Relaxed structures: Ba2Pd6CuP

Films of Ba2Pd6CuP with (11-20) faces were cut to different thicknesses. Each has the bulk's composition, and bare surfaces. Indices refer to the conventional cell of the ordered crystal (R-3m). The in-plane lattice was held at the bulk's, and all atoms relaxed.

The (11-20) surface of Ba2Pd6CuP (R-3m), 6.8 Å film, relaxed in r2SCAN:
20
Lattice="6.4418 0.04 0 -0.8655 9.3514 0 0 0 19.1418" pbc="T T F"
Pd 1.37 0.342 6.836
Pd 4.207 9.05 6.836
Cu 2.788 4.696 7.438
Ba 5.863 2.603 7.615
Ba -0.287 6.789 7.615
P 3.221 0.02 8.163
Pd 2.698 2.346 8.474
Pd 2.878 7.046 8.474
Pd 1.401 4.66 9.52
Pd 4.176 4.732 9.52
Pd 1.388 0.036 9.622
Pd 4.189 9.355 9.622
Pd 0.09 2.35 10.667
Pd 5.486 7.041 10.667
P -0.433 4.676 10.978
Ba 3.367 2.133 11.527
Ba 2.209 7.259 11.527
Cu 0 0 11.704
Pd 1.419 4.354 12.306
Pd 4.158 5.037 12.306

The (11-20) surface of Ba2Pd6CuP (R-3m), 6.8 Å film, relaxed in PBEsol:
20
Lattice="6.3544 0 0 -0.9112 9.2583 0 0 0 19.1418" pbc="T T F"
Pd 1.326 0.348 6.89
Pd 4.118 8.91 6.89
Cu 2.722 4.629 7.429
Ba 5.746 2.553 7.603
Ba -0.302 6.705 7.603
P 3.177 0 8.178
Pd 2.619 2.305 8.534
Pd 2.824 6.953 8.534
Pd 1.347 4.643 9.503
Pd 4.096 4.616 9.503
Pd 4.98 0.013 9.639
Pd 0.463 9.245 9.639
Pd 0.103 2.324 10.607
Pd 5.34 6.935 10.607
P -0.456 4.629 10.964
Ba 3.33 2.076 11.539
Ba 2.113 7.183 11.539
Cu 0 0 11.713
Pd 1.396 4.281 12.252
Pd 4.047 4.977 12.252

The (11-20) surface of Ba2Pd6CuP (R-3m), 13.6 Å film, relaxed in r2SCAN:
40
Lattice="6.4418 0.04 0 -0.8655 9.3514 0 0 0 25.9366" pbc="T T F"
Pd 1.306 0.411 6.62
Pd 4.27 8.98 6.62
Cu 2.788 4.696 7.677
P 3.221 0.02 7.762
Ba 6.18 2.713 7.847
Ba -0.604 6.678 7.847
Pd 2.977 2.274 8.317
Pd 2.599 7.117 8.317
Pd 5.005 0.334 9.27
Pd 0.572 9.058 9.27
Pd 4.158 4.461 9.783
Pd 1.418 4.93 9.783
Pd 5.558 2.379 11.141
Pd 0.019 7.013 11.141
P -0.433 4.676 11.23
Cu 0 0 11.283
Ba 2.464 2.022 11.386
Ba 3.112 7.37 11.386
Pd 4.179 4.254 12.649
Pd 1.397 5.137 12.649
Pd 5.051 0.482 13.288
Pd 0.526 8.91 13.288
Ba 0.324 2.674 14.55
Ba 5.252 6.717 14.55
P 3.221 0.02 14.706
Cu 2.788 4.696 14.653
Pd 3.672 2.357 14.795
Pd 1.904 7.034 14.795
Pd 5.072 0.274 16.154
Pd 0.504 9.117 16.154
Pd 4.225 4.402 16.666
Pd 1.351 4.99 16.666
Pd -0.189 2.421 17.62
Pd 5.765 6.97 17.62
Ba 3.049 2.022 18.089
Ba 2.527 7.369 18.089
P -0.433 4.676 18.175
Cu 0 0 18.26
Pd 1.482 4.284 19.316
Pd 4.094 5.107 19.316

The (11-20) surface of Ba2Pd6CuP (R-3m), 13.6 Å film, relaxed in PBEsol:
40
Lattice="6.3544 0 0 -0.9112 9.2583 0 0 0 25.9366" pbc="T T F"
Pd 1.263 0.432 6.664
Pd 4.18 8.826 6.664
Cu 2.722 4.629 7.718
P 3.177 0 7.752
Ba 6.082 2.657 7.893
Ba -0.639 6.601 7.893
Pd 2.919 2.221 8.384
Pd 2.524 7.037 8.384
Pd 4.921 0.284 9.286
Pd 0.522 8.974 9.286
Pd 4.074 4.392 9.824
Pd 1.369 4.866 9.824
Pd 5.447 2.315 11.139
Pd -0.004 6.943 11.139
Cu 0 0 11.283
P -0.456 4.629 11.266
Ba 2.395 1.966 11.412
Ba 3.048 7.292 11.412
Pd 4.081 4.16 12.653
Pd 1.362 5.098 12.653
Pd 4.995 0.469 13.284
Pd 0.449 8.79 13.284
Ba 0.326 2.663 14.525
Ba 5.117 6.595 14.525
P 3.177 0 14.67
Cu 2.722 4.629 14.654
Pd 3.629 2.314 14.798
Pd 1.814 6.945 14.798
Pd 5.002 0.237 16.113
Pd 0.442 9.021 16.113
Pd 4.155 4.345 16.651
Pd 1.288 4.913 16.651
Pd -0.197 2.408 17.553
Pd 5.64 6.851 17.553
Ba 2.994 1.972 18.043
Ba 2.449 7.286 18.043
Cu 0 0 18.219
P -0.456 4.629 18.185
Pd 1.458 4.197 19.272
Pd 3.985 5.061 19.272
